Hexagonal HoMn6Zn2Sn4 from first principles

The starting structure is that of TmMn6Ga2Sn4 (P6/mmm), with Tm replaced by Ho, and Ga replaced by Zn.

Method
VASP relaxed the atoms and the lattice in PBE, with PBE PAW potentials (Mn_pv, Zn, Sn_d, Ho_3), a 520 eV cutoff, Gaussian smearing of 0.1 eV and 6×6×3 k-points along the computed cell's own vectors. The spins are collinear and spin–orbit coupling is left out, so no moment has an orbital part. An atom's moment is the part within a sphere round it, so the atoms' moments needn't add up to the cell's. In a test, such moments on V to Ni lay typically 0.2 to 0.4 μB from measured ordered moments. In a test, a search of spin orders like the one below ended with antiparallel spins for three in four known antiferromagnets, and with parallel ones for seven in eight ferromagnets.

Computing times, on virtual CPUs of a shared server
Method | k-points | Work | Runs | Total CPU time
PBE (VASP) | 6×6×3 | 1 cell of 13 atoms, relaxed | 6 | 4.3 h
A total includes any relaxation, mostly from another method's geometry, and further runs for band edges, spin states, other properties or references, whose cells and meshes can differ.

The 4f electrons of Ho are frozen in the core, as in Ho³⁺, so no computed moment includes theirs. By Hund's rules the free ion has 10 μB, from spin and orbit together, and a crystal's field can lower that. The PBE formation energy is against the pure elements, each relaxed by the same method, and has no fitted corrections. In a test on known compounds, such values lay typically 0.05 eV per atom from measured enthalpies, and over 0.18 in one case of ten. It doesn't show whether the crystal is stable against other compounds.

Results
Net spin moment of the 13-atom cell, without the 4f electrons of Ho: PBE gives 14.90 μB
Formation energy: PBE gives −0.025 eV/atom
Volume: PBE gives 17.10 Å³ per atom

In PBE the state given has parallel spins, and no gap or one of under 0.1 eV. Its spins started with sizes of 4 μB on Mn. The crystal was first relaxed from a start with parallel spins, and two other patterns of signs were then tried at that geometry. The first state is the one given. The nearest other had antiparallel spins that cancel, and lay 12 meV per atom of Mn above it. An order that wasn't tried may lie lower. The relaxation kept the symmetry of the atoms and their starting spins. Any distortions of under 0.02 Å were then averaged out.

Structure
The crystal is hexagonal (P6/mmm). Its 13-atom cell in extended XYZ format, in Å:
13
Lattice="5.3628 0 0 -2.6814 4.6444 0 0 0 8.9251" pbc="T T T"
Mn -1.341 2.322 6.804
Mn 2.681 0 2.121
Mn 1.341 2.322 2.121
Mn 1.341 2.322 6.804
Mn 2.681 0 6.804
Mn -1.341 2.322 2.121
Zn 0 3.096 0
Zn 2.681 1.548 0
Sn 0 0 5.967
Sn 0 0 2.958
Sn 2.681 1.548 4.463
Sn 0 3.096 4.463
Ho 0 0 0

Spin moments in μB, without the 4f electrons of Ho, in the same order of atoms:
PBE: 2.62 2.62 2.62 2.62 2.62 2.62 −0.06 −0.06 −0.14 −0.14 −0.13 −0.13 −0.31